Relaxed structures: HgAsP

In HgAsP, every As atom was replaced by Sb or Bi. Each began in the structure of HgAsP, and the atoms and the lattice relaxed within its symmetry.

HgAsP (R3m), relaxed in PBEsol (our DFT code):
{"group": "R3m", "cell": {"a": 3.393, "c": 21.402}, "sites": [["As", "3a", 0, 0, 0.8217], ["Hg", "3a", 0, 0, 0.0172], ["P", "3a", 0, 0, 0.5505]]}

HgAsP (R3m), relaxed in r2SCAN (VASP):
{"group": "R3m", "cell": {"a": 3.431, "c": 23.033}, "sites": [["As", "3a", 0, 0, 0.8243], ["Hg", "3a", 0, 0, 0.0176], ["P", "3a", 0, 0, 0.5475]]}

HgAsP (R3m), relaxed in OFR2 (VASP):
{"group": "R3m", "cell": {"a": 3.414, "c": 22.246}, "sites": [["As", "3a", 0, 0, 0.8228], ["Hg", "3a", 0, 0, 0.0178], ["P", "3a", 0, 0, 0.5488]]}

HgAsP (R3m), relaxed in HSE06 (our DFT code) (doubtful: it relaxed to a cell whose proportions differ from the given one's by over 8%):
{"group": "R3m", "cell": {"a": 3.426, "c": 23.893}, "sites": [["As", "3a", 0, 0, 0.2018], ["Hg", "3a", 0, 0, 0.0091], ["P", "3a", 0, 0, 0.4808]]}

HgAsP (R3m), relaxed in HISS+SOC (our DFT code) (doubtful: it relaxed to a cell whose proportions differ from the given one's by over 8%):
{"group": "R3m", "cell": {"a": 3.397, "c": 23.348}, "sites": [["As", "3a", 0, 0, 0.8249], ["Hg", "3a", 0, 0, 0.018], ["P", "3a", 0, 0, 0.5465]]}

HgAsP (R3m), relaxed in LDA (CP2K):
{"group": "R3m", "cell": {"a": 3.396, "c": 19.884}, "sites": [["As", "3a", 0, 0, 0.8188], ["Hg", "3a", 0, 0, 0.0186], ["P", "3a", 0, 0, 0.552]]}

HgSbP (R3m), relaxed in OFR2 (VASP) (doubtful: it relaxed to a cell whose proportions differ from the given one's by over 8%):
{"group": "R3m", "cell": {"a": 3.701, "c": 21.211}, "sites": [["Hg", "3a", 0, 0, 0.0139], ["P", "3a", 0, 0, 0.5551], ["Sb", "3a", 0, 0, 0.8204]]}

HgSbP (R3m), relaxed in LDA (CP2K):
{"group": "R3m", "cell": {"a": 3.759, "c": 17.464}, "sites": [["Hg", "3a", 0, 0, 0.0141], ["P", "3a", 0, 0, 0.5633], ["Sb", "3a", 0, 0, 0.812]]}

HgBiP (R3m), relaxed in r2SCAN (VASP) (doubtful: it relaxed to a cell whose proportions differ from the given one's by over 8%):
{"group": "R3m", "cell": {"a": 3.909, "c": 20.651}, "sites": [["Bi", "3a", 0, 0, 0.8198], ["Hg", "3a", 0, 0, 0.0124], ["P", "3a", 0, 0, 0.5571]]}

HgBiP (R3m), relaxed in OFR2 (VASP):
{"group": "R3m", "cell": {"a": 3.922, "c": 18.773}, "sites": [["Bi", "3a", 0, 0, 0.8159], ["Hg", "3a", 0, 0, 0.0122], ["P", "3a", 0, 0, 0.5612]]}

HgBiP (R3m), relaxed in HSE06 (our DFT code) (doubtful: it relaxed to a cell whose proportions differ from the given one's by over 8%):
{"group": "R3m", "cell": {"a": 3.866, "c": 22.076}, "sites": [["Bi", "3a", 0, 0, 0.2046], ["Hg", "3a", 0, 0, 0.0151], ["P", "3a", 0, 0, 0.472]]}

HgBiP (R3m), relaxed in HISS+SOC (our DFT code) (doubtful: it relaxed to a cell whose proportions differ from the given one's by over 8%):
{"group": "R3m", "cell": {"a": 3.852, "c": 21.362}, "sites": [["Bi", "3a", 0, 0, 0.2052], ["Hg", "3a", 0, 0, 0.0158], ["P", "3a", 0, 0, 0.4707]]}

HgBiP (R3m), relaxed in LDA (CP2K):
{"group": "R3m", "cell": {"a": 3.895, "c": 17.202}, "sites": [["Bi", "3a", 0, 0, 0.216], ["Hg", "3a", 0, 0, 0.0169], ["P", "3a", 0, 0, 0.4588]]}

HgSbP (R3m), held on the lattice of HgAsP, relaxed in PBEsol (our DFT code):
{"group": "R3m", "cell": {"a": 3.394, "c": 21.406}, "sites": [["Hg", "3a", 0, 0, 0.0112], ["P", "3a", 0, 0, 0.5595], ["Sb", "3a", 0, 0, 0.8187]]}

HgSbP (R3m), held on the lattice of HgAsP, relaxed in r2SCAN (VASP):
{"group": "R3m", "cell": {"a": 3.432, "c": 23.024}, "sites": [["Hg", "3a", 0, 0, 0.0151], ["P", "3a", 0, 0, 0.472], ["Sb", "3a", 0, 0, 0.2047]]}

HgSbP (R3m), held on the lattice of HgAsP, relaxed in OFR2 (VASP):
{"group": "R3m", "cell": {"a": 3.415, "c": 22.232}, "sites": [["Hg", "3a", 0, 0, 0.012], ["P", "3a", 0, 0, 0.5567], ["Sb", "3a", 0, 0, 0.8208]]}

HgSbP (R3m), held on the lattice of HgAsP, relaxed in HSE06 (our DFT code) (doubtful: it relaxed to a cell whose proportions differ from the given one's by over 8%):
{"group": "R3m", "cell": {"a": 3.426, "c": 23.877}, "sites": [["Hg", "3a", 0, 0, 0.015], ["P", "3a", 0, 0, 0.4734], ["Sb", "3a", 0, 0, 0.2033]]}

HgSbP (R3m), held on the lattice of HgAsP, relaxed in HISS+SOC (our DFT code) (doubtful: it relaxed to a cell whose proportions differ from the given one's by over 8%):
{"group": "R3m", "cell": {"a": 3.397, "c": 23.341}, "sites": [["Hg", "3a", 0, 0, 0.0147], ["P", "3a", 0, 0, 0.4731], ["Sb", "3a", 0, 0, 0.2039]]}

HgSbP (R3m), held on the lattice of HgAsP, relaxed in LDA (CP2K) (doubtful: it relaxed to a cell whose proportions differ from the given one's by over 8%):
{"group": "R3m", "cell": {"a": 3.412, "c": 19.479}, "sites": [["Hg", "3a", 0, 0, 0.0151], ["P", "3a", 0, 0, 0.4648], ["Sb", "3a", 0, 0, 0.2118]]}
